Relaxed structures: Na2LaBiTeS3

A uniaxial stress strained Na2LaBiTeS3 along [001]. Positive strain is tensile. Indices refer to the conventional cell of the ordered crystal (Pm). The atoms and the rest of the lattice relaxed, so that the only stress is the imposed one.

Na2LaBiTeS3 (Pm), relaxed in r2SCAN+rVV10+SOC (our DFT code):
{"group": "Pm", "cell": {"a": 7.278, "b": 4.22, "c": 7.381, "beta": 110.74}, "sites": [["Bi", "1a", 0.4975, 0, 0.4977], ["La", "1b", 0.4751, 0.5, 0.9974], ["Na", "1a", 0.0089, 0, 0.0597], ["Na", "1b", 0.0082, 0.5, 0.4744], ["S", "1a", 0.267, 0, 0.735], ["S", "1a", 0.7156, 0, 0.2356], ["S", "1b", 0.2559, 0.5, 0.2506], ["Te", "1b", 0.7717, 0.5, 0.7496]]}

Na2LaBiTeS3 (Pm), relaxed in LDA (CP2K):
{"group": "Pm", "cell": {"a": 7.16, "b": 4.178, "c": 7.291, "beta": 110.78}, "sites": [["Bi", "1a", 0.4986, 0, 0.4975], ["La", "1b", 0.4733, 0.5, 0.9946], ["Na", "1a", 0.0112, 0, 0.061], ["Na", "1b", 0.0055, 0.5, 0.4725], ["S", "1a", 0.2645, 0, 0.7339], ["S", "1a", 0.7137, 0, 0.2345], ["S", "1b", 0.2581, 0.5, 0.2533], ["Te", "1b", 0.7751, 0.5, 0.7526]]}

Na2LaBiTeS3 (Pm), -0.5% uniaxial strain along [001], relaxed in r2SCAN (our DFT code):
{"group": "Pm", "cell": {"a": 7.356, "b": 4.242, "c": 7.372, "beta": 110.53}, "sites": [["Bi", "1a", 0.4959, 0, 0.4956], ["La", "1b", 0.4768, 0.5, 0.9977], ["Na", "1a", 0.0079, 0, 0.0572], ["Na", "1b", 0.0098, 0.5, 0.4778], ["S", "1a", 0.2711, 0, 0.7361], ["S", "1a", 0.713, 0, 0.2356], ["S", "1b", 0.2581, 0.5, 0.2526], ["Te", "1b", 0.7675, 0.5, 0.7474]]}

Na2LaBiTeS3 (Pm), -0.5% uniaxial strain along [001], relaxed in PBEsol (our DFT code):
{"group": "Pm", "cell": {"a": 7.278, "b": 4.206, "c": 7.298, "beta": 110.42}, "sites": [["Bi", "1a", 0.4959, 0, 0.4949], ["La", "1b", 0.4758, 0.5, 0.9965], ["Na", "1a", 0.0105, 0, 0.0553], ["Na", "1b", 0.0086, 0.5, 0.477], ["S", "1a", 0.2701, 0, 0.7385], ["S", "1a", 0.7106, 0, 0.2342], ["S", "1b", 0.26, 0.5, 0.2543], ["Te", "1b", 0.7686, 0.5, 0.7493]]}

Na2LaBiTeS3 (Pm), -0.5% uniaxial strain along [001], relaxed in r2SCAN+rVV10+SOC (our DFT code):
{"group": "Pm", "cell": {"a": 7.288, "b": 4.224, "c": 7.345, "beta": 110.61}, "sites": [["Bi", "1a", 0.497, 0, 0.4976], ["La", "1b", 0.4757, 0.5, 0.9978], ["Na", "1a", 0.0101, 0, 0.0581], ["Na", "1b", 0.0082, 0.5, 0.4745], ["S", "1a", 0.2664, 0, 0.7362], ["S", "1a", 0.7159, 0, 0.2356], ["S", "1b", 0.2556, 0.5, 0.251], ["Te", "1b", 0.771, 0.5, 0.7492]]}

Na2LaBiTeS3 (Pm), -0.5% uniaxial strain along [001], relaxed in LDA (CP2K):
{"group": "Pm", "cell": {"a": 7.17, "b": 4.181, "c": 7.255, "beta": 110.6}, "sites": [["Bi", "1a", 0.4975, 0, 0.4975], ["La", "1b", 0.4748, 0.5, 0.9962], ["Na", "1a", 0.0114, 0, 0.0563], ["Na", "1b", 0.0056, 0.5, 0.4726], ["S", "1a", 0.2643, 0, 0.7366], ["S", "1a", 0.7149, 0, 0.2354], ["S", "1b", 0.2574, 0.5, 0.2537], ["Te", "1b", 0.774, 0.5, 0.7517]]}

Na2LaBiTeS3 (Pm), +0.5% uniaxial strain along [001], relaxed in r2SCAN (our DFT code):
{"group": "Pm", "cell": {"a": 7.338, "b": 4.233, "c": 7.446, "beta": 110.81}, "sites": [["Bi", "1a", 0.4967, 0, 0.4958], ["La", "1b", 0.4758, 0.5, 0.9968], ["Na", "1a", 0.0056, 0, 0.0606], ["Na", "1b", 0.0095, 0.5, 0.4774], ["S", "1a", 0.2725, 0, 0.7335], ["S", "1a", 0.7124, 0, 0.2355], ["S", "1b", 0.2588, 0.5, 0.2519], ["Te", "1b", 0.7688, 0.5, 0.7484]]}

Na2LaBiTeS3 (Pm), +0.5% uniaxial strain along [001], relaxed in PBEsol (our DFT code):
{"group": "Pm", "cell": {"a": 7.255, "b": 4.198, "c": 7.371, "beta": 110.68}, "sites": [["Bi", "1a", 0.4967, 0, 0.4949], ["La", "1b", 0.4748, 0.5, 0.9956], ["Na", "1a", 0.008, 0, 0.0586], ["Na", "1b", 0.0085, 0.5, 0.4768], ["S", "1a", 0.2714, 0, 0.7361], ["S", "1a", 0.7099, 0, 0.2343], ["S", "1b", 0.2607, 0.5, 0.2535], ["Te", "1b", 0.7699, 0.5, 0.7502]]}

Na2LaBiTeS3 (Pm), +0.5% uniaxial strain along [001], relaxed in r2SCAN+rVV10+SOC (our DFT code):
{"group": "Pm", "cell": {"a": 7.268, "b": 4.216, "c": 7.419, "beta": 110.88}, "sites": [["Bi", "1a", 0.4978, 0, 0.4978], ["La", "1b", 0.4746, 0.5, 0.997], ["Na", "1a", 0.0079, 0, 0.0613], ["Na", "1b", 0.0081, 0.5, 0.4741], ["S", "1a", 0.2677, 0, 0.7337], ["S", "1a", 0.7152, 0, 0.2356], ["S", "1b", 0.2563, 0.5, 0.2503], ["Te", "1b", 0.7724, 0.5, 0.7501]]}

Na2LaBiTeS3 (Pm), +0.5% uniaxial strain along [001], relaxed in LDA (CP2K):
{"group": "Pm", "cell": {"a": 7.145, "b": 4.174, "c": 7.328, "beta": 110.84}, "sites": [["Bi", "1a", 0.4985, 0, 0.4978], ["La", "1b", 0.4732, 0.5, 0.9949], ["Na", "1a", 0.0103, 0, 0.0606], ["Na", "1b", 0.0057, 0.5, 0.4722], ["S", "1a", 0.2651, 0, 0.7337], ["S", "1a", 0.7136, 0, 0.2349], ["S", "1b", 0.2581, 0.5, 0.2531], ["Te", "1b", 0.7754, 0.5, 0.7527]]}

Na2LaBiTeS3 (Pm), +1% uniaxial strain along [001], relaxed in r2SCAN (our DFT code):
{"group": "Pm", "cell": {"a": 7.329, "b": 4.229, "c": 7.483, "beta": 110.97}, "sites": [["Bi", "1a", 0.497, 0, 0.4959], ["La", "1b", 0.4754, 0.5, 0.9965], ["Na", "1a", 0.0046, 0, 0.0621], ["Na", "1b", 0.0093, 0.5, 0.4772], ["S", "1a", 0.2731, 0, 0.7322], ["S", "1a", 0.7121, 0, 0.2355], ["S", "1b", 0.2592, 0.5, 0.2515], ["Te", "1b", 0.7694, 0.5, 0.749]]}

Na2LaBiTeS3 (Pm), +1% uniaxial strain along [001], relaxed in PBEsol (our DFT code):
{"group": "Pm", "cell": {"a": 7.244, "b": 4.194, "c": 7.408, "beta": 110.82}, "sites": [["Bi", "1a", 0.4972, 0, 0.495], ["La", "1b", 0.4742, 0.5, 0.9951], ["Na", "1a", 0.0069, 0, 0.0602], ["Na", "1b", 0.0084, 0.5, 0.4766], ["S", "1a", 0.2721, 0, 0.7348], ["S", "1a", 0.7095, 0, 0.2343], ["S", "1b", 0.2611, 0.5, 0.2532], ["Te", "1b", 0.7706, 0.5, 0.7507]]}

Na2LaBiTeS3 (Pm), +1% uniaxial strain along [001], relaxed in r2SCAN+rVV10+SOC (our DFT code):
{"group": "Pm", "cell": {"a": 7.258, "b": 4.212, "c": 7.456, "beta": 111.03}, "sites": [["Bi", "1a", 0.4982, 0, 0.498], ["La", "1b", 0.4741, 0.5, 0.9966], ["Na", "1a", 0.0068, 0, 0.0628], ["Na", "1b", 0.008, 0.5, 0.4739], ["S", "1a", 0.2683, 0, 0.7325], ["S", "1a", 0.7149, 0, 0.2355], ["S", "1b", 0.2566, 0.5, 0.25], ["Te", "1b", 0.7731, 0.5, 0.7507]]}

Na2LaBiTeS3 (Pm), +1% uniaxial strain along [001], relaxed in LDA (CP2K):
{"group": "Pm", "cell": {"a": 7.136, "b": 4.169, "c": 7.364, "beta": 111.07}, "sites": [["Bi", "1a", 0.4993, 0, 0.4977], ["La", "1b", 0.4728, 0.5, 0.9943], ["Na", "1a", 0.007, 0, 0.0624], ["Na", "1b", 0.0053, 0.5, 0.4723], ["S", "1a", 0.2665, 0, 0.7319], ["S", "1a", 0.7136, 0, 0.2352], ["S", "1b", 0.2588, 0.5, 0.2526], ["Te", "1b", 0.7767, 0.5, 0.7535]]}

Na2LaBiTeS3 (Pm), +1% uniaxial strain along [001], other dimensions held, relaxed in r2SCAN (our DFT code):
{"group": "Pm", "cell": {"a": 7.356, "b": 4.237, "c": 7.483, "beta": 110.86}, "sites": [["Bi", "1a", 0.4967, 0, 0.4957], ["La", "1b", 0.4758, 0.5, 0.9969], ["Na", "1a", 0.0047, 0, 0.0617], ["Na", "1b", 0.0101, 0.5, 0.4781], ["S", "1a", 0.274, 0, 0.7331], ["S", "1a", 0.7114, 0, 0.235], ["S", "1b", 0.2593, 0.5, 0.2515], ["Te", "1b", 0.7681, 0.5, 0.748]]}

Na2LaBiTeS3 (Pm), +1% uniaxial strain along [001], other dimensions held, relaxed in PBEsol (our DFT code):
{"group": "Pm", "cell": {"a": 7.275, "b": 4.202, "c": 7.408, "beta": 110.73}, "sites": [["Bi", "1a", 0.4968, 0, 0.4946], ["La", "1b", 0.4747, 0.5, 0.9956], ["Na", "1a", 0.007, 0, 0.0596], ["Na", "1b", 0.0092, 0.5, 0.4777], ["S", "1a", 0.2732, 0, 0.7357], ["S", "1a", 0.7089, 0, 0.2339], ["S", "1b", 0.2613, 0.5, 0.2531], ["Te", "1b", 0.769, 0.5, 0.7498]]}

Na2LaBiTeS3 (Pm), +1% uniaxial strain along [001], other dimensions held, relaxed in r2SCAN+rVV10+SOC (our DFT code):
{"group": "Pm", "cell": {"a": 7.288, "b": 4.22, "c": 7.456, "beta": 110.93}, "sites": [["Bi", "1a", 0.4978, 0, 0.4978], ["La", "1b", 0.4746, 0.5, 0.9971], ["Na", "1a", 0.0069, 0, 0.0624], ["Na", "1b", 0.0086, 0.5, 0.4746], ["S", "1a", 0.2693, 0, 0.7333], ["S", "1a", 0.7143, 0, 0.2351], ["S", "1b", 0.2568, 0.5, 0.2499], ["Te", "1b", 0.7717, 0.5, 0.7497]]}

Na2LaBiTeS3 (Pm), +1% uniaxial strain along [001], other dimensions held, relaxed in LDA (CP2K):
{"group": "Pm", "cell": {"a": 7.168, "b": 4.178, "c": 7.364, "beta": 110.98}, "sites": [["Bi", "1a", 0.4988, 0, 0.4978], ["La", "1b", 0.4732, 0.5, 0.995], ["Na", "1a", 0.0086, 0, 0.0616], ["Na", "1b", 0.0055, 0.5, 0.4719], ["S", "1a", 0.2672, 0, 0.7332], ["S", "1a", 0.7129, 0, 0.235], ["S", "1b", 0.2589, 0.5, 0.2528], ["Te", "1b", 0.7749, 0.5, 0.7527]]}
